Relaxed structures: GeSi7

Biaxial strain was applied to GeSi7 in the (100) plane. Positive strain is tensile. Indices refer to the conventional cell of the ordered crystal (Amm2). On the cubic axes of the simpler crystal in which Si and Ge aren't told apart, (100) is of the type {110}. The atoms and the rest of the lattice relaxed, so that the only stress is the imposed one.

GeSi7 (Amm2), -1% biaxial strain in the (100) plane, relaxed in PBEsol (GPAW):
{"group": "Amm2", "cell": {"a": 3.893, "b": 7.659, "c": 10.815}, "sites": [["Ge", "2a", 0, 0, 0.1257], ["Si", "2a", 0, 0, 0.6255], ["Si", "2b", 0.5, 0, 0.2525], ["Si", "2b", 0.5, 0, 0.7492], ["Si", "4d", 0, 0.247, 0.498], ["Si", "4e", 0.5, 0.2498, 0.8756]]}

GeSi7 (Amm2), -0.5% biaxial strain in the (100) plane, relaxed in PBEsol (GPAW):
{"group": "Amm2", "cell": {"a": 3.882, "b": 7.697, "c": 10.869}, "sites": [["Ge", "2a", 0, 0, 0.1253], ["Si", "2a", 0, 0, 0.6253], ["Si", "2b", 0.5, 0, 0.2528], ["Si", "2b", 0.5, 0, 0.7495], ["Si", "4d", 0, 0.2469, 0.4983], ["Si", "4e", 0.5, 0.2499, 0.8753]]}

GeSi7 (Amm2), +0.5% biaxial strain in the (100) plane, relaxed in PBEsol (GPAW):
{"group": "Amm2", "cell": {"a": 3.861, "b": 7.775, "c": 10.978}, "sites": [["Ge", "2a", 0, 0, 0.1247], ["Si", "2a", 0, 0, 0.6248], ["Si", "2b", 0.5, 0, 0.2532], ["Si", "2b", 0.5, 0, 0.7501], ["Si", "4d", 0, 0.2469, 0.4988], ["Si", "4e", 0.5, 0.25, 0.8748]]}

GeSi7 (Amm2), +1% biaxial strain in the (100) plane, relaxed in PBEsol (GPAW):
{"group": "Amm2", "cell": {"a": 3.852, "b": 7.813, "c": 11.033}, "sites": [["Ge", "2a", 0, 0, 0.1245], ["Si", "2a", 0, 0, 0.6246], ["Si", "2b", 0.5, 0, 0.2534], ["Si", "2b", 0.5, 0, 0.7503], ["Si", "4d", 0, 0.2469, 0.499], ["Si", "4e", 0.5, 0.2499, 0.3746]]}

GeSi7 (Amm2), +1% biaxial strain in the (100) plane, other dimensions held, relaxed in PBEsol (GPAW):
{"group": "Amm2", "cell": {"a": 3.871, "b": 7.813, "c": 11.033}, "sites": [["Ge", "2a", 0, 0, 0.1247], ["Si", "2a", 0, 0, 0.6247], ["Si", "2b", 0.5, 0, 0.2533], ["Si", "2b", 0.5, 0, 0.7502], ["Si", "4d", 0, 0.2469, 0.4989], ["Si", "4e", 0.5, 0.25, 0.3747]]}
